Relaxed structures: GeSi2O6

One point defect at a time was put into GeSi2O6: Si vacancy; Si interstitial; Li interstitial. The perfect cell has 36 atoms. Its lattice was held, and the atoms relaxed.

A neutral Si interstitial in GeSi2O6 (C2), 36-atom cell, relaxed in PBEsol (Quantum ESPRESSO):
37
Lattice="5.5057 4.9226 0.0006 5.5057 -4.9226 0.0006 0.0978 0 -8.6586" pbc="T T T"
Ge 8.295 -2.298 -8.547
O 7.282 1.547 -8.142
O 6.931 -3.141 -7.912
O 3.511 -1.025 -7.77
O 8.911 -1.308 -7.264
O 5.954 -0.229 -6.91
O 5.641 4.804 -6.894
Si 6.665 1.209 -6.689
Si 4.59 -1.018 -6.561
Si 6.209 -3.587 -6.515
O 5.597 2.327 -6.279
O 4.986 -2.537 -6.153
Si 4.687 3.658 -6.243
O 7.793 1.168 -5.519
O 3.803 -0.228 -5.356
O 1.655 1.274 -5.216
O 9.806 -0.634 -4.769
Si 3.266 1.441 -4.825
Ge 8.322 0.102 -4.247
O 1.52 -1.216 -3.901
Ge 3.35 -1.329 -3.687
O 6.94 -0.84 -3.727
O 3.35 0.774 -3.119
O 8.849 1.054 -2.874
O 5.889 -2.893 -2.495
O 5.651 1.96 -2.486
Si 6.355 3.413 -2.467
Si 6.426 -1.377 -2.268
Si 4.709 -3.878 -1.962
Si 4.488 0.988 -1.936
O 5.279 4.464 -1.868
O 5.198 -0.465 -1.681
O 2.174 -1.475 -1.48
O 7.684 -1.313 -1.239
O 4.236 -3.335 -0.51
O 3.885 1.51 -0.525
Ge 2.878 -2.317 -0.13

A neutral Li interstitial in GeSi2O6 (C2), 36-atom cell, spin-polarized, relaxed in PBEsol (Quantum ESPRESSO):
37
Lattice="5.5057 4.9226 0.0006 5.5057 -4.9226 0.0006 0.0978 0 -8.6586" pbc="T T T"
O 7.005 -3.264 -8.269
O 7.151 1.662 -8.064
O 3.529 -1.112 -7.475
O 8.99 -1.214 -7.412
O 5.967 4.572 -6.861
Si 6.478 -3.722 -6.788
O 5.996 -0.361 -6.783
Si 6.538 1.159 -6.657
O 5.167 -2.848 -6.355
Si 4.716 -1.286 -6.364
Si 4.74 3.617 -6.379
O 5.316 2.113 -6.18
O 2.182 1.47 -5.749
O 7.723 1.227 -5.505
O 4.096 -0.928 -4.908
O 9.702 -0.86 -4.902
Li 2.837 -2.23 -4.344
Ge 8.343 0.039 -4.343
Ge 2.837 0.454 -4.344
O 1.579 -0.928 -3.779
O 6.984 -0.86 -3.784
O 8.962 1.227 -3.182
O 3.492 1.47 -2.939
O 5.864 -2.81 -2.507
Si 6.441 -1.306 -2.308
O 6.013 2.074 -2.332
Si 6.464 3.636 -2.323
Si 4.643 -3.764 -2.029
Si 4.702 1.201 -1.899
O 5.185 4.562 -1.904
O 5.213 -0.351 -1.826
O 7.696 -1.214 -1.274
O 2.146 -1.112 -1.213
O 4.03 -3.261 -0.623
O 4.176 1.659 -0.418
Ge 8.294 -2.275 -0.014
Ge 2.788 -2.192 -0.014
